Ca2HfS4 (I4/mmm)

This crystal was derived from Ba2HfS4 (I4/mmm) by replacing Ba by Ca.

How was it computed?
We optimised the atoms and lattice with plane-wave HSE06 in VASP, keeping the symmetry. For comparison we relaxed it with r2SCAN (VASP) and the machine-learned potential PET-OMat-S.

Computing times, on virtual CPUs of a shared AMD EPYC server
Method | k-points | One run
HSE06 (VASP) | 3×3×3 | 5.3 min on 6 CPUs
r2SCAN (VASP) | 5×5×5 | 3.1 min on 1 CPU
r2SCANh (VASP) | 3×3×3 | 3.7 min on 4 CPUs
PET-OMat-S | n/a | under 1 s on 1 CPU
One run is the wall time to compute the 7-atom cell from scratch, at fixed geometry with those k-points, plus any analysis of its bands, orbitals and charges, which differs between methods. Semilocal runs correct the energies, forces and stresses of HSE06 (VASP) for a coarse k-mesh, and a single run's time leaves them out.

A machine-learned potential finds that this structure, once disturbed, distorts and gains at least 167 meV per atom. The formation energy's elemental references include the S8 molecule. Optical values are for the mean permittivity over polarisations, from direct transitions, broadened by 0.1 eV or more, and lack excitons, local fields and phonons. They have a k-mesh of their own (8×8×8), which can leave them a few per cent off. For HSE06 they come from its own bands, often on a coarser mesh. The onset of absorption is not the band gap. In tests on known crystals, it was typically 23% too low in PBEsol and 8% too low in r2SCAN, but 9% too high with the hybrid HSE06. In tests on transparent crystals, the index at 589 nm was typically 11% too high in PBEsol and 6% too high in r2SCAN, and 3 or 4% off with the hybrid HSE06. The HSE06 k-mesh is coarse, which can put its gap about 0.05 eV off.

What does the calculation predict?
Property | HSE06 | r2SCAN | PET-OMat-S
Band gap (eV) | 1.02 | 0.59 | n/a
Formation energy (eV/atom) | −1.820 | −1.946 | −1.681
Volume per atom (Å³) | 24.32 | 24.37 | 24.61
Onset of strong absorption (10 per μm), in eV | 2.87 | 2.38 | n/a
Reflectance at 589 nm (%) | 21.7 | 27.0 | n/a
Refractive index at 589 nm | 2.74 | 3.15 | n/a

In HSE06 the gap is indirect; the conduction edge is mainly Hf d. Local-orbital PBEsol in the program SIESTA disagrees on the band gap, giving 0.00 eV. PBEsol in the program VASP disagrees on the band gap, giving 0.09 eV.

What is known of its stability?
At 0 K, PBEsol in the program VASP finds it unstable, with imaginary vibration at the zone centre (down to 115i cm⁻¹).

Where are the atoms?
{"space_group": "I4/mmm (No. 139)", "abc_angstrom": [4.871, 4.871, 14.352], "angles": [90, 90, 90], "sites": [["S", "4c", 0, 0.5, 0], ["S", "4e", 0, 0, 0.1739], ["Ca", "4e", 0, 0, 0.36], ["Hf", "2a", 0, 0, 0]]}

Hf has 6 S at 2.44 to 2.50 Å.